Relaxed structures: Ga4Te2SeS

In Ga4Te2SeS, every Ga atom was replaced by Al or In. Each began in the structure of Ga4Te2SeS, and the atoms and the lattice relaxed within its symmetry.

In4Te2SeS (P3m1), relaxed in PBE+D3(BJ) (GPAW) (doubtful):
{"group": "P3m1", "cell": {"a": 4.134, "c": 16.887}, "sites": [["In", "1b", "1/3", "2/3", 0.166], ["In", "1b", "1/3", "2/3", 0.3298], ["In", "1c", "2/3", "1/3", 0.6722], ["In", "1c", "2/3", "1/3", 0.8379], ["S", "1b", "1/3", "2/3", 0.8984], ["Se", "1b", "1/3", "2/3", 0.5996], ["Te", "1c", "2/3", "1/3", 0.0782], ["Te", "1c", "2/3", "1/3", 0.418]]}
